Relaxed structures: LaYAl2O6

One point defect at a time was put into LaYAl2O6: O vacancy (5-fold site); La-on-Y antisite. The perfect cell has 40 atoms. Its lattice was held, and the atoms relaxed.

A neutral La-on-Y antisite in LaYAl2O6 (R32), 40-atom cell, relaxed in PBE (VASP):
{"group": "R32", "cell": {"a": 10.725, "c": 13.0}, "sites": [["Al", "6c", 0, 0, 0.2513], ["Al", "18f", 0.0023, 0.5013, 0.2493], ["La", "3a", 0, 0, 0], ["La", "3b", 0, 0, 0.5], ["La", "9e", 0, 0.5002, 0.5], ["O", "9d", 0, 0.2839, 0], ["O", "9d", 0, 0.776, 0], ["O", "9e", 0, 0.2249, 0.5], ["O", "9e", 0, 0.7262, 0.5], ["O", "18f", 0.048, 0.8824, 0.6661], ["O", "18f", 0.0604, 0.1687, 0.1686], ["Y", "9d", 0, 0.5017, 0]]}
